Trigonal Ir2CoPdSi8 from first principles

This crystal was derived from Ru2CoNiSi8 (R-3m; itself made from CoSi2 by substitution) by replacing Ni by Pd, then replacing Ru by Ir.

Method
VASP relaxed the cell in PBE, with PBE PAW potentials (Si, Co, Pd, Ir), a 450 eV cutoff, Gaussian smearing of 0.1 eV. A copy was also relaxed with the machine-learned potential MACE-MPA-0.

Computing times, on virtual CPUs of a shared server
Method | k-points | One run
PBE (VASP) | 9×9×9 | 3.5 min on 4 CPUs
r2SCAN (VASP) | 9×9×9 | 7.2 min on 8 CPUs
MACE-MPA-0 | n/a | under 1 s on 1 CPU
One run is the wall time to compute the 12-atom cell from scratch, at fixed geometry with those k-points, plus any analysis of its bands, orbitals and charges, which differs between methods.

The density of states is a broadened average over interpolated bands, and can be 20% or more from the value at the Fermi level itself. The properties listed below are for a state with no moment on Co.

Structure
{"space_group": "R-3m (No. 166, hexagonal axes)", "abc_angstrom": [3.977, 3.977, 39.614], "angles": [90, 90, 120], "sites": [["Si", "6c", 0, 0, 0.0646], ["Si", "6c", 0, 0, 0.3096], ["Si", "6c", 0, 0, 0.1841], ["Si", "6c", 0, 0, 0.4425], ["Co", "3b", 0, 0, 0.5], ["Pd", "3a", 0, 0, 0], ["Ir", "6c", 0, 0, 0.2477]]}

Properties
Property | Method and value
Formation energy (eV/atom) | PBE gives −0.415, MACE-MPA-0 gives −0.401
Volume per atom (Å³) | PBE gives 15.07, MACE-MPA-0 gives 15.13
Bulk modulus (GPa) | MACE-MPA-0 gives 166
Density of states within 0.4 eV of E_F (states/eV per atom) | PBE gives 0.29

It has no band gap in PBE.

Stability
At 0 K, MACE-MPA-0 finds no imaginary vibration in a supercell of 48 atoms.